Relaxed structures: Hf3Sb

In Hf3Sb, one Sb atom in 8 was replaced by As, Sn or Bi. All runs used one cell of 32 atoms, in which the atoms and the lattice relaxed.

Hf3Sb (P1), relaxed in r2SCAN:
32
Lattice="5.6015 -5.6013 2.8322 5.602 5.6017 -2.8322 0 -0.0004 11.328" pbc="T T T"
Hf 5.871 3.974 -1.56
Hf 6.787 0.921 -0.262
Hf 3.523 2.411 -0.064
Sb 5.981 3.255 1.262
Sb 8.856 -0.38 1.571
Sb 2.347 0.379 1.57
Hf 3.191 -2.079 2.897
Hf 8.013 2.079 2.897
Hf 6.522 -1.186 3.094
Hf 4.681 1.186 3.093
Hf 5.333 -3.975 4.102
Hf 5.871 3.974 4.104
Hf 9.576 -0.268 4.393
Hf 1.627 0.268 4.393
Hf 4.416 -0.92 5.402
Hf 6.787 0.921 5.402
Hf 7.681 -2.411 5.599
Hf 3.523 2.411 5.6
Sb 5.222 -3.254 6.925
Sb 5.981 3.255 6.926
Sb 8.856 -0.38 7.235
Sb 2.347 0.379 7.234
Hf 3.191 -2.079 8.561
Hf 8.013 2.079 8.561
Hf 6.522 -1.186 8.758
Hf 4.681 1.186 8.757
Hf 5.333 -3.975 9.766
Hf 9.576 -0.268 10.057
Hf 1.627 0.268 10.057
Hf 4.416 -0.92 11.066
Hf 7.681 -2.411 11.263
Sb 5.222 -3.255 12.589

Hf3Sb (P1), relaxed in PBEsol:
32
Lattice="5.5525 -5.5519 2.8099 5.5529 5.5523 -2.8099 0 0 11.2395" pbc="T T T"
Hf 5.806 3.938 -1.548
Hf 6.727 0.911 -0.254
Hf 3.476 2.392 -0.075
Sb 5.914 3.22 1.253
Sb 8.773 -0.361 1.557
Sb 2.333 0.36 1.557
Hf 3.161 -2.077 2.885
Hf 7.945 2.077 2.886
Hf 6.463 -1.174 3.064
Hf 4.642 1.174 3.064
Hf 5.298 -3.938 4.071
Hf 5.806 3.938 4.072
Hf 9.491 -0.253 4.359
Hf 1.614 0.254 4.358
Hf 4.379 -0.91 5.365
Hf 6.727 0.911 5.366
Hf 7.63 -2.391 5.544
Hf 3.476 2.392 5.545
Sb 5.192 -3.219 6.872
Sb 5.914 3.22 6.873
Sb 8.773 -0.361 7.177
Sb 2.333 0.36 7.177
Hf 3.161 -2.077 8.505
Hf 7.945 2.077 8.505
Hf 6.463 -1.174 8.684
Hf 4.642 1.174 8.684
Hf 5.299 -3.938 9.69
Hf 9.491 -0.253 9.979
Hf 1.614 0.254 9.978
Hf 4.379 -0.91 10.985
Hf 7.63 -2.391 11.164
Sb 5.192 -3.219 12.492

As substituting for Sb in Hf3Sb (P1), 1 in 8, relaxed in r2SCAN:
32
Lattice="5.5859 -5.5959 2.7981 5.5739 5.5789 -2.8079 -0.0099 0.0189 11.2493" pbc="T T T"
Hf 5.935 4.029 -1.541
Hf 6.759 0.896 -0.234
Hf 3.498 2.37 -0.017
Sb 5.958 3.245 1.247
Sb 8.843 -0.404 1.559
As 2.33 0.429 1.556
Hf 3.187 -1.995 2.812
Hf 7.989 2.074 2.857
Hf 6.494 -1.193 3.047
Hf 4.601 1.138 3.017
Hf 5.38 -3.999 4.075
Hf 5.827 3.945 4.068
Hf 1.633 0.281 4.259
Hf 9.548 -0.267 4.355
Hf 6.748 0.926 5.347
Hf 4.376 -0.915 5.351
Hf 7.679 -2.452 5.523
Hf 3.491 2.403 5.552
Sb 5.213 -3.229 6.867
Sb 5.944 3.245 6.885
Sb 8.801 -0.399 7.174
Sb 2.301 0.384 7.176
Hf 3.175 -2.06 8.499
Hf 7.967 2.058 8.502
Hf 6.469 -1.166 8.711
Hf 4.641 1.19 8.712
Hf 5.291 -3.965 9.684
Hf 9.534 -0.284 9.985
Hf 1.618 0.281 10.063
Hf 4.343 -0.874 11.061
Hf 7.637 -2.408 11.186
Sb 5.188 -3.253 12.494

As substituting for Sb in Hf3Sb (P1), 1 in 8, relaxed in PBEsol:
32
Lattice="5.537 -5.55 2.7752 5.5233 5.531 -2.7858 -0.0107 0.0191 11.1598" pbc="T T T"
Hf 5.872 3.996 -1.53
Hf 6.701 0.886 -0.228
Hf 3.449 2.352 -0.03
Sb 5.888 3.21 1.237
Sb 8.759 -0.392 1.548
As 2.313 0.415 1.542
Hf 3.156 -1.988 2.795
Hf 7.92 2.069 2.842
Hf 6.434 -1.183 3.019
Hf 4.559 1.124 2.985
Hf 5.34 -3.966 4.039
Hf 5.762 3.909 4.036
Hf 1.619 0.268 4.226
Hf 9.463 -0.254 4.322
Hf 4.339 -0.906 5.312
Hf 6.689 0.915 5.308
Hf 7.627 -2.436 5.468
Hf 3.442 2.385 5.497
Sb 5.181 -3.195 6.813
Sb 5.874 3.208 6.831
Sb 8.715 -0.384 7.117
Sb 2.289 0.363 7.119
Hf 3.144 -2.06 8.442
Hf 7.897 2.053 8.444
Hf 6.409 -1.156 8.64
Hf 4.601 1.178 8.64
Hf 5.257 -3.933 9.607
Hf 9.45 -0.27 9.905
Hf 1.6 0.266 9.98
Hf 4.298 -0.862 10.983
Hf 7.588 -2.393 11.084
Sb 5.157 -3.217 12.392

Sn substituting for Sb in Hf3Sb (P1), 1 in 8, relaxed in r2SCAN:
32
Lattice="5.6064 -5.5984 2.8372 5.6095 5.6015 -2.8372 0 -0.0034 11.3419" pbc="T T T"
Hf 5.88 3.972 -1.551
Hf 6.798 0.924 -0.269
Hf 3.533 2.405 -0.067
Sb 5.991 3.25 1.271
Sb 8.862 -0.383 1.571
Sn 2.347 0.371 1.563
Hf 3.188 -2.094 2.915
Hf 8.021 2.073 2.908
Hf 6.53 -1.188 3.103
Hf 4.679 1.185 3.111
Hf 5.327 -3.976 4.11
Hf 5.881 3.974 4.116
Hf 9.584 -0.278 4.397
Hf 1.64 0.275 4.381
Hf 4.426 -0.923 5.414
Hf 6.793 0.921 5.415
Hf 7.681 -2.406 5.61
Hf 3.533 2.417 5.612
Sb 5.221 -3.263 6.935
Sb 5.997 3.261 6.94
Sb 8.867 -0.374 7.242
Sb 2.348 0.38 7.232
Hf 3.193 -2.075 8.566
Hf 8.026 2.087 8.577
Hf 6.53 -1.188 8.76
Hf 4.685 1.183 8.759
Hf 5.335 -3.971 9.783
Hf 9.589 -0.268 10.066
Hf 1.636 0.281 10.059
Hf 4.419 -0.919 11.063
Hf 7.687 -2.412 11.271
Sb 5.226 -3.247 12.608

Sn substituting for Sb in Hf3Sb (P1), 1 in 8, relaxed in PBEsol:
32
Lattice="5.5582 -5.5481 2.8144 5.5621 5.5515 -2.8156 -0.0011 -0.0036 11.2529" pbc="T T T"
Hf 5.813 3.936 -1.541
Hf 6.738 0.915 -0.264
Hf 3.487 2.386 -0.077
Sb 5.926 3.215 1.26
Sn 2.335 0.349 1.549
Sb 8.777 -0.362 1.558
Hf 3.158 -2.093 2.904
Hf 7.955 2.073 2.896
Hf 6.472 -1.176 3.074
Hf 4.641 1.175 3.082
Hf 5.295 -3.941 4.076
Hf 5.816 3.938 4.083
Hf 1.627 0.26 4.348
Hf 9.502 -0.263 4.363
Hf 4.39 -0.913 5.375
Hf 6.733 0.913 5.376
Hf 7.632 -2.388 5.555
Hf 3.486 2.398 5.557
Sb 5.191 -3.227 6.88
Sb 5.93 3.225 6.885
Sb 8.783 -0.354 7.185
Sb 2.335 0.36 7.174
Hf 3.161 -2.074 8.51
Hf 7.96 2.087 8.52
Hf 6.472 -1.177 8.686
Hf 4.645 1.171 8.685
Hf 5.302 -3.935 9.705
Hf 9.505 -0.253 9.988
Hf 1.622 0.266 9.979
Hf 4.384 -0.91 10.978
Hf 7.637 -2.393 11.172
Sb 5.196 -3.211 12.509

Bi substituting for Sb in Hf3Sb (P1), 1 in 8, relaxed in r2SCAN:
32
Lattice="5.608 -5.6063 2.8447 5.6123 5.6125 -2.8408 0.0039 -0.0061 11.3592" pbc="T T T"
Hf 5.843 3.95 -1.567
Hf 6.795 0.929 -0.269
Hf 3.532 2.432 -0.083
Sb 5.992 3.262 1.27
Sb 8.861 -0.373 1.574
Bi 2.354 0.363 1.573
Hf 3.191 -2.117 2.93
Hf 8.021 2.079 2.913
Hf 6.528 -1.18 3.111
Hf 4.716 1.205 3.124
Hf 5.309 -3.964 4.116
Hf 5.89 3.988 4.121
Hf 9.586 -0.27 4.407
Hf 1.626 0.267 4.445
Hf 4.431 -0.921 5.419
Hf 6.8 0.919 5.427
Hf 7.67 -2.379 5.632
Hf 3.536 2.416 5.614
Sb 5.224 -3.267 6.949
Sb 5.996 3.26 6.946
Sb 8.882 -0.369 7.259
Sb 2.367 0.379 7.252
Hf 3.197 -2.085 8.586
Hf 8.03 2.087 8.587
Hf 6.545 -1.192 8.774
Hf 4.693 1.183 8.779
Hf 5.353 -3.978 9.801
Hf 1.634 0.264 10.044
Hf 9.595 -0.261 10.087
Hf 4.455 -0.948 11.063
Hf 7.699 -2.416 11.294
Sb 5.237 -3.258 12.632

Bi substituting for Sb in Hf3Sb (P1), 1 in 8, relaxed in PBEsol:
32
Lattice="5.5593 -5.5563 2.823 5.565 5.5639 -2.8194 0.0037 -0.0068 11.2713" pbc="T T T"
Hf 5.779 3.915 -1.555
Hf 6.735 0.92 -0.264
Hf 3.485 2.413 -0.093
Sb 5.926 3.227 1.259
Sb 8.777 -0.35 1.561
Bi 2.345 0.339 1.561
Hf 3.161 -2.121 2.921
Hf 7.955 2.08 2.903
Hf 6.472 -1.169 3.082
Hf 4.678 1.196 3.098
Hf 5.28 -3.928 4.085
Hf 5.827 3.953 4.088
Hf 9.503 -0.255 4.373
Hf 1.611 0.252 4.41
Hf 4.394 -0.912 5.383
Hf 6.74 0.911 5.39
Hf 7.621 -2.361 5.577
Hf 3.489 2.398 5.561
Sb 5.194 -3.231 6.896
Sb 5.93 3.226 6.892
Sb 8.799 -0.349 7.202
Sb 2.352 0.361 7.196
Hf 3.167 -2.082 8.53
Hf 7.963 2.087 8.531
Hf 6.487 -1.181 8.699
Hf 4.655 1.172 8.704
Hf 5.317 -3.941 9.725
Hf 9.511 -0.247 10.009
Hf 1.622 0.25 9.969
Hf 4.421 -0.94 10.978
Hf 7.648 -2.394 11.196
Sb 5.206 -3.224 12.535
